Computed properties of BaNi6As2 (P4/mmm)

BaNi6As2 was derived from BaCu6As2 (P4/mmm) by replacing Cu by Ni.

PBEsol: plane-wave DFT (VASP), gave the structure
PET-OMat-S: machine-learned potential, relaxed for itself
r2SCAN: meta-GGA DFT (VASP), at the PBEsol geometry
LDA: all-electron DFT (FLEUR), at the PBEsol geometry

Computing times, on virtual CPUs of a shared Intel Xeon server
Method | k-points | One run
PBEsol (VASP) | 8×8×4 | not given
LDA (FLEUR) | 8×8×4 | 15 min on 8 CPUs
r2SCAN (VASP) | 8×8×4 | not given
PET-OMat-S | n/a | under 1 s on 1 CPU
PBEsol+DMFT (w2dynamics) | 10×10×4 | not given
One run is the wall time to compute the 9-atom cell from scratch, at fixed geometry with those k-points, plus any analysis of its bands, orbitals and charges, which differs between methods. DMFT's k-points and times are for primitive cells, which can have fewer atoms, and one run covers its bands and all the iterations of its loop.

A machine-learned potential finds that this structure, once disturbed, distorts and gains at least 14 meV per atom. Optical values are for the mean permittivity over polarisations, from direct transitions, broadened by 0.1 eV or more, and lack excitons, local fields and phonons. They have a k-mesh of their own (12×12×6), which can leave them a few per cent off. Free electrons have Gaussian fillings of 0.2 eV here, and an assumed damping of 0.1 eV. In tests on known metals, the reflectance of orange or red light was typically 5 points off, but up to 30 in coloured ones such as copper and gold. In tests on known crystals, the index and extinction at 193 nm were typically 0.1 off, and at times 0.6. Bulk BaNi6As2 was computed with parallel spins. At its relaxed geometry under PBEsol, one antiparallel start ends within 15 meV per magnetic atom, so the true order is left open.

Property | Method and value
Formation energy (eV/atom) | PBEsol gives −0.335, PET-OMat-S gives −0.293
Spin moment per atom (μB) | PBEsol gives 0.07, r2SCAN gives 0.19, LDA gives 0.00
Volume per atom (Å³) | PBEsol gives 15.29, PET-OMat-S gives 16.01
Reflectance at 589 nm (%) | PBEsol gives 56.5
Refractive index at 589 nm | PBEsol gives 2.02
Extinction coefficient at 193 nm | PBEsol gives 1.63
Bulk modulus (GPa) | PET-OMat-S gives 78

It has no band gap in PBEsol, and the states at the Fermi level are mainly Ni d. The hybrid HSE06 in the program VASP has no result, as it failed a test of convergence. Dynamical mean-field theory (PBEsol+DMFT in w2dynamics; U = 8.5 eV and J = 0.93 eV on Ni d; a static U of 2 eV on As p) describes the paramagnet at 600 K. Such results depend on U and J, and some true Mott insulators stay metals. The paramagnet is a Fermi liquid. It has a mass enhancement of 1.8 and no large unscreened d moment.

At 0 K, PET-OMat-S finds it unstable, with imaginary vibration at the zone centre (down to 61i cm⁻¹).

Tetragonal, P4/mmm (No. 123), with a = 3.937 Å, c = 8.876 Å
Ni 1b (0, 0, 1/2), 1d (1/2, 1/2, 1/2), 4i (0, 1/2, 0.342)
As 2h (1/2, 1/2, 0.208)
Ba 1a (0, 0, 0)